Monoclinic Ta2Ti3CN4 from first principles

Ta2Ti3CN4 was built from Ta2Nb3CN4 (Cm; itself made from NbN by substitution) by replacing Nb by Ti.

Method
We optimised the atoms and lattice with plane-wave PBEsol in Quantum ESPRESSO, keeping the symmetry. We then ran r2SCAN+rVV10 (VASP) on the result. For comparison we relaxed it with the machine-learned potential PET-MAD-S 1.6.

Computing times, on virtual CPUs of a shared server
Method | k-points | One run
PBEsol (Quantum ESPRESSO) | 11×11×3 | 6.9 min on 8 CPUs
r2SCAN+rVV10 (VASP) | 11×11×3 | not given
PET-MAD-S 1.6 | n/a | under 1 s on 1 CPU
One run is the wall time to compute the 10-atom cell from scratch, at fixed geometry with those k-points, plus any analysis of its bands, orbitals and charges, which differs between methods.

The density of states is a broadened average over interpolated bands, and can be 20% or more from the value at the Fermi level itself. The formation energy's elemental references include diamond-cubic C.

Structure
data_Ta2Ti3CN4
_symmetry_space_group_name_H-M 'Cm'
_symmetry_Int_Tables_number 8
_cell_length_a 7.507
_cell_length_b 2.919
_cell_length_c 9.664
_cell_angle_alpha 90
_cell_angle_beta 105.97
_cell_angle_gamma 90
loop_
_atom_site_label
_atom_site_fract_x
_atom_site_fract_y
_atom_site_fract_z
C1 0.6028 0 0.0662
N1 0.7975 0 0.8673
N2 0.9964 0 0.6681
N3 0.2031 0 0.467
N4 0.401 0 0.2644
Ti1 0.4891 0 0.8365
Ti2 0.1067 0 0.2277
Ti3 0.3016 0 0.035
Ta1 0.698 0 0.638
Ta2 0.904 0 0.4299

Properties
Property | PBEsol | PET-MAD-S 1.6 | r2SCAN+rVV10
Formation energy (eV/atom) | −1.232 | −1.339 | n/a
Volume per atom (Å³) | 10.18 | 10.34 | n/a
Bulk modulus (GPa) | n/a | 250 | n/a
Density of states at E_F (states/eV per atom) | 0.58 | n/a | 0.50

It has no band gap in PBEsol, and the states at the Fermi level are mainly Ti d and Ta d.

Stability
At 0 K, PET-MAD-S 1.6 finds no imaginary vibration in a supercell of 40 atoms.